Relaxed structures: C26H10N4S4

In C26H10N4S4, every S atom was replaced by O, Se or Te. Each began in the structure of C26H10N4S4, and the atoms and the lattice relaxed within its symmetry.

C26H10N4S4 (P-1), relaxed in r2SCAN+D3(BJ):
{"group": "P-1", "cell": {"a": 7.481, "b": 7.79, "c": 9.193, "alpha": 101.57, "beta": 99.22, "gamma": 96.67}, "sites": [["C", "2i", 0.0571, 0.7254, 0.1013], ["C", "2i", 0.0999, 0.1595, 0.2919], ["C", "2i", 0.2217, 0.699, 0.0595], ["C", "2i", 0.254, 0.6201, 0.2948], ["C", "2i", 0.2737, 0.1134, 0.2754], ["C", "2i", 0.3262, 0.1283, 0.137], ["C", "2i", 0.3274, 0.0386, 0.5248], ["C", "2i", 0.3298, 0.5297, 0.5464], ["C", "2i", 0.3344, 0.6382, 0.1705], ["C", "2i", 0.3652, 0.5598, 0.408], ["C", "2i", 0.386, 0.0567, 0.3874], ["C", "2i", 0.437, 0.9843, 0.6336], ["C", "2i", 0.4636, 0.4696, 0.6366], ["H", "2i", 0.0573, 0.2305, 0.9605], ["H", "2i", 0.1936, 0.0689, 0.5418], ["H", "2i", 0.2027, 0.5561, 0.5818], ["H", "2i", 0.2581, 0.7246, 0.9561], ["H", "2i", 0.3909, 0.9721, 0.7373], ["N", "2i", 0.0427, 0.8001, 0.6977], ["N", "2i", 0.3642, 0.141, 0.0219], ["S", "2i", 0.0377, 0.6773, 0.2732], ["S", "2i", 0.4471, 0.4195, 0.8114]]}

C26H10N4S4 (P-1), relaxed in rVV10:
{"group": "P-1", "cell": {"a": 7.415, "b": 7.846, "c": 9.193, "alpha": 101.74, "beta": 99.02, "gamma": 96.54}, "sites": [["C", "2i", 0.0496, 0.7263, 0.1013], ["C", "2i", 0.097, 0.1612, 0.288], ["C", "2i", 0.2161, 0.6987, 0.0583], ["C", "2i", 0.2502, 0.6204, 0.2949], ["C", "2i", 0.2733, 0.1136, 0.2727], ["C", "2i", 0.3246, 0.0394, 0.5239], ["C", "2i", 0.3278, 0.5306, 0.5477], ["C", "2i", 0.3286, 0.128, 0.1341], ["C", "2i", 0.3306, 0.6379, 0.1693], ["C", "2i", 0.3631, 0.56, 0.4081], ["C", "2i", 0.3857, 0.0568, 0.386], ["C", "2i", 0.4345, 0.985, 0.6339], ["C", "2i", 0.4636, 0.4704, 0.6377], ["H", "2i", 0.0666, 0.2291, 0.9599], ["H", "2i", 0.1886, 0.0703, 0.5405], ["H", "2i", 0.1995, 0.5586, 0.5845], ["H", "2i", 0.2525, 0.7237, 0.9538], ["H", "2i", 0.386, 0.9732, 0.7379], ["N", "2i", 0.048, 0.7968, 0.7036], ["N", "2i", 0.3683, 0.1409, 0.0183], ["S", "2i", 0.0302, 0.6788, 0.2751], ["S", "2i", 0.4472, 0.4206, 0.8142]]}

C26H10N4S4 (P-1), relaxed in r2SCAN+rVV10:
{"group": "P-1", "cell": {"a": 7.466, "b": 7.752, "c": 9.174, "alpha": 101.66, "beta": 99.23, "gamma": 96.9}, "sites": [["C", "2i", 0.057, 0.7254, 0.1004], ["C", "2i", 0.0994, 0.1596, 0.2911], ["C", "2i", 0.222, 0.6991, 0.0586], ["C", "2i", 0.2541, 0.6198, 0.2941], ["C", "2i", 0.2736, 0.1135, 0.2749], ["C", "2i", 0.3264, 0.1284, 0.1364], ["C", "2i", 0.3269, 0.0385, 0.5248], ["C", "2i", 0.3293, 0.5294, 0.5462], ["C", "2i", 0.3347, 0.6383, 0.1698], ["C", "2i", 0.3652, 0.5596, 0.4077], ["C", "2i", 0.386, 0.0567, 0.3872], ["C", "2i", 0.4368, 0.984, 0.6338], ["C", "2i", 0.4632, 0.4695, 0.6368], ["H", "2i", 0.0577, 0.2305, 0.9615], ["H", "2i", 0.1927, 0.0687, 0.5418], ["H", "2i", 0.2016, 0.5557, 0.5815], ["H", "2i", 0.2587, 0.7252, 0.955], ["H", "2i", 0.3905, 0.9717, 0.7379], ["N", "2i", 0.0435, 0.8, 0.6989], ["N", "2i", 0.3648, 0.1408, 0.0209], ["S", "2i", 0.0374, 0.6768, 0.2725], ["S", "2i", 0.4463, 0.4191, 0.8117]]}

C26H10N4O4 (P-1), relaxed in rVV10:
{"group": "P-1", "cell": {"a": 7.488, "b": 7.547, "c": 8.765, "alpha": 102.49, "beta": 99.05, "gamma": 96.11}, "sites": [["C", "2i", 0.0816, 0.7059, 0.1016], ["C", "2i", 0.0863, 0.1548, 0.2846], ["C", "2i", 0.2407, 0.6749, 0.0453], ["C", "2i", 0.2485, 0.615, 0.2893], ["C", "2i", 0.261, 0.1077, 0.2649], ["C", "2i", 0.3115, 0.1299, 0.12], ["C", "2i", 0.3276, 0.0408, 0.5308], ["C", "2i", 0.3318, 0.5275, 0.5635], ["C", "2i", 0.3472, 0.6175, 0.1684], ["C", "2i", 0.3531, 0.5573, 0.4134], ["C", "2i", 0.3794, 0.0534, 0.3824], ["C", "2i", 0.4439, 0.9892, 0.6444], ["C", "2i", 0.4793, 0.4709, 0.6453], ["H", "2i", 0.0434, 0.251, 0.9485], ["H", "2i", 0.1942, 0.0729, 0.5532], ["H", "2i", 0.2087, 0.5504, 0.6116], ["H", "2i", 0.2713, 0.6948, 0.933], ["H", "2i", 0.4025, 0.9824, 0.7568], ["N", "2i", 0.0577, 0.8024, 0.7056], ["N", "2i", 0.3464, 0.1538, 0.9999], ["O", "2i", 0.0819, 0.6694, 0.2507], ["O", "2i", 0.4841, 0.4347, 0.796]]}

C26H10N4O4 (P-1), relaxed in r2SCAN+rVV10:
{"group": "P-1", "cell": {"a": 7.432, "b": 7.578, "c": 8.713, "alpha": 99.76, "beta": 102.72, "gamma": 96.18}, "sites": [["C", "2i", 0.0122, 0.5531, 0.3556], ["C", "2i", 0.0394, 0.3305, 0.531], ["C", "2i", 0.0534, 0.3795, 0.3828], ["C", "2i", 0.1081, 0.2612, 0.2656], ["C", "2i", 0.1319, 0.309, 0.121], ["C", "2i", 0.1533, 0.0893, 0.2861], ["C", "2i", 0.2945, 0.9088, 0.9033], ["C", "2i", 0.3253, 0.7519, 0.9577], ["C", "2i", 0.3822, 0.6477, 0.8328], ["C", "2i", 0.3843, 0.7461, 0.7136], ["C", "2i", 0.4422, 0.644, 0.5881], ["C", "2i", 0.4707, 0.479, 0.6449], ["C", "2i", 0.4719, 0.6656, 0.4383], ["H", "2i", 0.0204, 0.5918, 0.2429], ["H", "2i", 0.0705, 0.1994, 0.5536], ["H", "2i", 0.2514, 0.0316, 0.9555], ["H", "2i", 0.3052, 0.7214, 0.0695], ["H", "2i", 0.4493, 0.7871, 0.3918], ["N", "2i", 0.1562, 0.3431, 0.0016], ["N", "2i", 0.1939, 0.9479, 0.2984], ["O", "2i", 0.3305, 0.9091, 0.755], ["O", "2i", 0.4342, 0.4829, 0.7946]]}

C26H10N4Se4 (P-1), relaxed in rVV10:
{"group": "P-1", "cell": {"a": 7.581, "b": 7.826, "c": 9.427, "alpha": 100.64, "beta": 98.65, "gamma": 95.68}, "sites": [["C", "2i", 0.0515, 0.7386, 0.1], ["C", "2i", 0.1039, 0.1662, 0.296], ["C", "2i", 0.2172, 0.7118, 0.0641], ["C", "2i", 0.2602, 0.6255, 0.2963], ["C", "2i", 0.2776, 0.1205, 0.2803], ["C", "2i", 0.3264, 0.0351, 0.5223], ["C", "2i", 0.3297, 0.5324, 0.5412], ["C", "2i", 0.3307, 0.6494, 0.1721], ["C", "2i", 0.3327, 0.1378, 0.1457], ["C", "2i", 0.3707, 0.5626, 0.4061], ["C", "2i", 0.388, 0.0603, 0.3897], ["C", "2i", 0.4338, 0.9773, 0.6286], ["C", "2i", 0.4573, 0.4696, 0.6328], ["H", "2i", 0.0592, 0.2156, 0.9634], ["H", "2i", 0.1914, 0.062, 0.5376], ["H", "2i", 0.202, 0.5622, 0.5731], ["H", "2i", 0.2567, 0.7387, 0.9633], ["H", "2i", 0.3839, 0.9586, 0.7279], ["N", "2i", 0.0387, 0.7932, 0.6933], ["N", "2i", 0.3748, 0.1514, 0.0336], ["Se", "2i", 0.0221, 0.6847, 0.2833], ["Se", "2i", 0.4304, 0.4128, 0.8186]]}

C26H10N4Se4 (P-1), relaxed in r2SCAN+rVV10:
{"group": "P-1", "cell": {"a": 7.604, "b": 7.761, "c": 9.392, "alpha": 100.81, "beta": 98.82, "gamma": 96.29}, "sites": [["C", "2i", 0.0579, 0.7356, 0.1005], ["C", "2i", 0.1059, 0.1636, 0.2989], ["C", "2i", 0.2222, 0.7099, 0.0648], ["C", "2i", 0.2629, 0.6241, 0.2962], ["C", "2i", 0.2777, 0.1189, 0.282], ["C", "2i", 0.3287, 0.0353, 0.5237], ["C", "2i", 0.3302, 0.136, 0.147], ["C", "2i", 0.331, 0.5313, 0.5407], ["C", "2i", 0.3343, 0.6479, 0.1728], ["C", "2i", 0.3721, 0.5619, 0.4063], ["C", "2i", 0.3882, 0.0594, 0.3906], ["C", "2i", 0.4362, 0.9782, 0.6292], ["C", "2i", 0.4574, 0.4691, 0.6323], ["H", "2i", 0.0518, 0.219, 0.9631], ["H", "2i", 0.1955, 0.0625, 0.5398], ["H", "2i", 0.2039, 0.5596, 0.5717], ["H", "2i", 0.2615, 0.7377, 0.9645], ["H", "2i", 0.3888, 0.9607, 0.7294], ["N", "2i", 0.0348, 0.7972, 0.6891], ["N", "2i", 0.3701, 0.1489, 0.0348], ["Se", "2i", 0.0292, 0.6816, 0.2816], ["Se", "2i", 0.4311, 0.4127, 0.8161]]}

C26H10N4Te4 (P-1), relaxed in rVV10:
{"group": "P-1", "cell": {"a": 7.77, "b": 7.936, "c": 9.843, "alpha": 96.07, "beta": 97.04, "gamma": 93.58}, "sites": [["C", "2i", 0.0295, 0.3316, 0.5231], ["C", "2i", 0.0384, 0.5668, 0.379], ["C", "2i", 0.0706, 0.394, 0.3982], ["C", "2i", 0.1415, 0.289, 0.2975], ["C", "2i", 0.1688, 0.3452, 0.1695], ["C", "2i", 0.1855, 0.1217, 0.3168], ["C", "2i", 0.2291, 0.9267, 0.8921], ["C", "2i", 0.2548, 0.7635, 0.9205], ["C", "2i", 0.3233, 0.6553, 0.8187], ["C", "2i", 0.3581, 0.7179, 0.6976], ["C", "2i", 0.4296, 0.6146, 0.594], ["C", "2i", 0.4643, 0.6651, 0.4659], ["C", "2i", 0.4654, 0.4465, 0.6265], ["H", "2i", 0.051, 0.2004, 0.5391], ["H", "2i", 0.0702, 0.618, 0.286], ["H", "2i", 0.1789, 0.0245, 0.959], ["H", "2i", 0.223, 0.7185, 0.016], ["H", "2i", 0.4316, 0.7906, 0.4399], ["N", "2i", 0.1895, 0.394, 0.0642], ["N", "2i", 0.225, 0.9845, 0.3328], ["Te", "2i", 0.2969, 0.9736, 0.7], ["Te", "2i", 0.3945, 0.4011, 0.8219]]}

C26H10N4Te4 (P-1), relaxed in r2SCAN+rVV10:
{"group": "P-1", "cell": {"a": 7.75, "b": 7.919, "c": 9.801, "alpha": 96.05, "beta": 97.4, "gamma": 94.86}, "sites": [["C", "2i", 0.0294, 0.3331, 0.5248], ["C", "2i", 0.0372, 0.5658, 0.3784], ["C", "2i", 0.0692, 0.3947, 0.3993], ["C", "2i", 0.1378, 0.2901, 0.2994], ["C", "2i", 0.1646, 0.3445, 0.1708], ["C", "2i", 0.1794, 0.1236, 0.3192], ["C", "2i", 0.2354, 0.9206, 0.8902], ["C", "2i", 0.2586, 0.758, 0.9187], ["C", "2i", 0.3254, 0.6508, 0.8172], ["C", "2i", 0.3603, 0.7151, 0.6966], ["C", "2i", 0.4306, 0.613, 0.5934], ["C", "2i", 0.4646, 0.4459, 0.626], ["C", "2i", 0.4659, 0.6643, 0.4659], ["H", "2i", 0.0513, 0.2031, 0.5418], ["H", "2i", 0.068, 0.6157, 0.2846], ["H", "2i", 0.1865, 0.0176, 0.9572], ["H", "2i", 0.226, 0.7128, 0.0138], ["H", "2i", 0.4348, 0.7894, 0.4404], ["N", "2i", 0.1844, 0.3902, 0.0648], ["N", "2i", 0.2159, 0.9871, 0.3346], ["Te", "2i", 0.303, 0.9672, 0.7004], ["Te", "2i", 0.3939, 0.4006, 0.8193]]}

C26H10N4Se4 (P-1), held on the lattice of C26H10N4S4, relaxed in r2SCAN+D3(BJ):
{"group": "P-1", "cell": {"a": 7.474, "b": 7.785, "c": 9.198, "alpha": 101.52, "beta": 99.22, "gamma": 96.65}, "sites": [["C", "2i", 0.0498, 0.7356, 0.0953], ["C", "2i", 0.1017, 0.1632, 0.2924], ["C", "2i", 0.2158, 0.709, 0.058], ["C", "2i", 0.2588, 0.6247, 0.2938], ["C", "2i", 0.2758, 0.1174, 0.2767], ["C", "2i", 0.3263, 0.0366, 0.5237], ["C", "2i", 0.3288, 0.5316, 0.5421], ["C", "2i", 0.3303, 0.6474, 0.1676], ["C", "2i", 0.3305, 0.1316, 0.1393], ["C", "2i", 0.3699, 0.5624, 0.4054], ["C", "2i", 0.3871, 0.0588, 0.3882], ["C", "2i", 0.435, 0.9801, 0.6318], ["C", "2i", 0.4574, 0.4689, 0.6344], ["H", "2i", 0.0617, 0.2189, 0.9687], ["H", "2i", 0.1915, 0.0649, 0.5396], ["H", "2i", 0.2006, 0.5605, 0.5744], ["H", "2i", 0.2542, 0.7361, 0.9555], ["H", "2i", 0.3871, 0.9644, 0.734], ["N", "2i", 0.0411, 0.7966, 0.6971], ["N", "2i", 0.3721, 0.1414, 0.0248], ["Se", "2i", 0.0224, 0.6835, 0.2804], ["Se", "2i", 0.4318, 0.4135, 0.8212]]}

C26H10N4Se4 (P-1), held on the lattice of C26H10N4S4, relaxed in rVV10:
{"group": "P-1", "cell": {"a": 7.416, "b": 7.847, "c": 9.194, "alpha": 101.72, "beta": 99.01, "gamma": 96.58}, "sites": [["C", "2i", 0.0427, 0.7376, 0.0954], ["C", "2i", 0.0994, 0.165, 0.2889], ["C", "2i", 0.2103, 0.7097, 0.057], ["C", "2i", 0.256, 0.6257, 0.2942], ["C", "2i", 0.2758, 0.118, 0.2742], ["C", "2i", 0.3236, 0.0368, 0.5227], ["C", "2i", 0.3265, 0.6481, 0.1666], ["C", "2i", 0.3269, 0.5327, 0.5432], ["C", "2i", 0.3336, 0.1318, 0.1367], ["C", "2i", 0.3684, 0.563, 0.4055], ["C", "2i", 0.3871, 0.0592, 0.387], ["C", "2i", 0.4323, 0.9802, 0.632], ["C", "2i", 0.4569, 0.4693, 0.6351], ["H", "2i", 0.0703, 0.2163, 0.9681], ["H", "2i", 0.1866, 0.0652, 0.538], ["H", "2i", 0.1978, 0.5633, 0.577], ["H", "2i", 0.249, 0.736, 0.9534], ["H", "2i", 0.3817, 0.9643, 0.7342], ["N", "2i", 0.0456, 0.7933, 0.702], ["N", "2i", 0.3776, 0.1415, 0.0217], ["Se", "2i", 0.015, 0.6864, 0.2836], ["Se", "2i", 0.4307, 0.4137, 0.8244]]}

C26H10N4Se4 (P-1), held on the lattice of C26H10N4S4, relaxed in r2SCAN+rVV10:
{"group": "P-1", "cell": {"a": 7.462, "b": 7.755, "c": 9.18, "alpha": 101.6, "beta": 99.22, "gamma": 96.88}, "sites": [["C", "2i", 0.0499, 0.7352, 0.0944], ["C", "2i", 0.1013, 0.1632, 0.292], ["C", "2i", 0.2163, 0.709, 0.057], ["C", "2i", 0.2591, 0.6244, 0.2932], ["C", "2i", 0.2757, 0.1175, 0.2763], ["C", "2i", 0.326, 0.0364, 0.5238], ["C", "2i", 0.3283, 0.5313, 0.5419], ["C", "2i", 0.3306, 0.1316, 0.1387], ["C", "2i", 0.3308, 0.6474, 0.167], ["C", "2i", 0.3701, 0.5622, 0.4051], ["C", "2i", 0.3871, 0.0588, 0.3881], ["C", "2i", 0.4348, 0.9799, 0.6321], ["C", "2i", 0.4569, 0.4687, 0.6345], ["H", "2i", 0.0619, 0.2193, 0.9699], ["H", "2i", 0.1908, 0.0647, 0.5398], ["H", "2i", 0.1995, 0.5602, 0.5739], ["H", "2i", 0.255, 0.7364, 0.9544], ["H", "2i", 0.3869, 0.964, 0.7347], ["N", "2i", 0.0418, 0.7966, 0.6977], ["N", "2i", 0.3726, 0.1412, 0.024], ["Se", "2i", 0.0224, 0.6828, 0.2798], ["Se", "2i", 0.4309, 0.413, 0.8215]]}
